Relaxed structures: CsAu

Biaxial strain was applied to CsAu in the (001) plane. Positive strain is tensile. The atoms and the rest of the lattice relaxed, so that the only stress is the imposed one.

CsAu (Pm-3m), relaxed in PBEsol+D3(BJ) (GPAW):
{"group": "Pm-3m", "cell": {"a": 4.04}, "sites": [["Au", "1b", 0.5, 0.5, 0.5], ["Cs", "1a", 0, 0, 0]]}

CsAu (Pm-3m), -1% biaxial strain in the (001) plane, relaxed in PBEsol (Quantum ESPRESSO):
{"group": "P4/mmm", "cell": {"a": 4.106, "c": 4.193}, "sites": [["Au", "1d", 0.5, 0.5, 0.5], ["Cs", "1a", 0, 0, 0]]}

CsAu (Pm-3m), -1% biaxial strain in the (001) plane, relaxed in PBEsol+D3(BJ) (GPAW):
{"group": "P4/mmm", "cell": {"a": 4.0, "c": 4.095}, "sites": [["Au", "1d", 0.5, 0.5, 0.5], ["Cs", "1a", 0, 0, 0]]}

CsAu (Pm-3m), -1% biaxial strain in the (001) plane, relaxed in rSCAN (GPAW):
{"group": "P4/mmm", "cell": {"a": 4.243, "c": 4.324}, "sites": [["Au", "1d", 0.5, 0.5, 0.5], ["Cs", "1a", 0, 0, 0]]}

CsAu (Pm-3m), -0.5% biaxial strain in the (001) plane, relaxed in PBEsol (Quantum ESPRESSO):
{"group": "P4/mmm", "cell": {"a": 4.127, "c": 4.17}, "sites": [["Au", "1d", 0.5, 0.5, 0.5], ["Cs", "1a", 0, 0, 0]]}

CsAu (Pm-3m), -0.5% biaxial strain in the (001) plane, relaxed in PBEsol+D3(BJ) (GPAW):
{"group": "P4/mmm", "cell": {"a": 4.021, "c": 4.067}, "sites": [["Au", "1d", 0.5, 0.5, 0.5], ["Cs", "1a", 0, 0, 0]]}

CsAu (Pm-3m), -0.5% biaxial strain in the (001) plane, relaxed in rSCAN (GPAW):
{"group": "P4/mmm", "cell": {"a": 4.264, "c": 4.305}, "sites": [["Au", "1d", 0.5, 0.5, 0.5], ["Cs", "1a", 0, 0, 0]]}

CsAu (Pm-3m), +0.5% biaxial strain in the (001) plane, relaxed in PBEsol (Quantum ESPRESSO):
{"group": "P4/mmm", "cell": {"a": 4.168, "c": 4.126}, "sites": [["Au", "1d", 0.5, 0.5, 0.5], ["Cs", "1a", 0, 0, 0]]}

CsAu (Pm-3m), +0.5% biaxial strain in the (001) plane, relaxed in PBEsol+D3(BJ) (GPAW):
{"group": "P4/mmm", "cell": {"a": 4.061, "c": 4.012}, "sites": [["Au", "1d", 0.5, 0.5, 0.5], ["Cs", "1a", 0, 0, 0]]}

CsAu (Pm-3m), +0.5% biaxial strain in the (001) plane, relaxed in rSCAN (GPAW):
{"group": "P4/mmm", "cell": {"a": 4.307, "c": 4.268}, "sites": [["Au", "1d", 0.5, 0.5, 0.5], ["Cs", "1a", 0, 0, 0]]}

CsAu (Pm-3m), +1% biaxial strain in the (001) plane, relaxed in PBEsol (Quantum ESPRESSO):
{"group": "P4/mmm", "cell": {"a": 4.189, "c": 4.104}, "sites": [["Au", "1d", 0.5, 0.5, 0.5], ["Cs", "1a", 0, 0, 0]]}

CsAu (Pm-3m), +1% biaxial strain in the (001) plane, relaxed in PBEsol+D3(BJ) (GPAW):
{"group": "P4/mmm", "cell": {"a": 4.081, "c": 3.986}, "sites": [["Au", "1d", 0.5, 0.5, 0.5], ["Cs", "1a", 0, 0, 0]]}

CsAu (Pm-3m), +1% biaxial strain in the (001) plane, relaxed in rSCAN (GPAW):
{"group": "P4/mmm", "cell": {"a": 4.329, "c": 4.249}, "sites": [["Au", "1d", 0.5, 0.5, 0.5], ["Cs", "1a", 0, 0, 0]]}

CsAu (Pm-3m), +1% biaxial strain in the (001) plane, other dimensions held, relaxed in PBEsol (Quantum ESPRESSO):
{"group": "P4/mmm", "cell": {"a": 4.189, "c": 4.148}, "sites": [["Au", "1d", 0.5, 0.5, 0.5], ["Cs", "1a", 0, 0, 0]]}

CsAu (Pm-3m), +1% biaxial strain in the (001) plane, other dimensions held, relaxed in PBEsol+D3(BJ) (GPAW):
{"group": "P4/mmm", "cell": {"a": 4.081, "c": 4.041}, "sites": [["Au", "1d", 0.5, 0.5, 0.5], ["Cs", "1a", 0, 0, 0]]}

CsAu (Pm-3m), +1% biaxial strain in the (001) plane, other dimensions held, relaxed in rSCAN (GPAW):
{"group": "P4/mmm", "cell": {"a": 4.329, "c": 4.286}, "sites": [["Au", "1d", 0.5, 0.5, 0.5], ["Cs", "1a", 0, 0, 0]]}
